Relaxed structures: GeSnO4

In GeSnO4 at 2 GPa, every Ge atom was replaced by C, Ti or Hf. Each began in the structure of GeSnO4, and the atoms and the lattice relaxed at 2 GPa within its symmetry.

GeSnO4 (P-3m1), at 2 GPa, relaxed in PBE (VASP):
{"group": "P-3m1", "cell": {"a": 5.84, "c": 9.949}, "sites": [["Ge", "2d", "1/3", "2/3", 0.4497], ["O", "2d", "1/3", "2/3", 0.2764], ["O", "3e", 0, 0.5, 0], ["O", "3f", 0, 0.5, 0.5], ["Sn", "2d", "1/3", "2/3", 0.0844]]}

CSnO4 (P-3m1), at 2 GPa, relaxed in PBE (VASP):
{"group": "P-3m1", "cell": {"a": 5.037, "c": 9.682}, "sites": [["C", "2d", "1/3", "2/3", 0.4544], ["O", "2d", "1/3", "2/3", 0.3183], ["O", "3e", 0, 0.5, 0], ["O", "3f", 0, 0.5, 0.5], ["Sn", "2d", "1/3", "2/3", 0.1206]]}

TiSnO4 (P-3m1), at 2 GPa, relaxed in PBE (VASP):
{"group": "P-3m1", "cell": {"a": 6.063, "c": 9.955}, "sites": [["O", "2d", "1/3", "2/3", 0.2674], ["O", "3e", 0, 0.5, 0], ["O", "3f", 0, 0.5, 0.5], ["Sn", "2d", "1/3", "2/3", 0.0737], ["Ti", "2d", "1/3", "2/3", 0.4472]]}

HfSnO4 (P-3m1), at 2 GPa, relaxed in PBE (VASP):
{"group": "P-3m1", "cell": {"a": 6.265, "c": 10.331}, "sites": [["Hf", "2d", "1/3", "2/3", 0.4348], ["O", "2d", "1/3", "2/3", 0.2483], ["O", "3e", 0, 0.5, 0], ["O", "3f", 0, 0.5, 0.5], ["Sn", "2d", "1/3", "2/3", 0.0619]]}
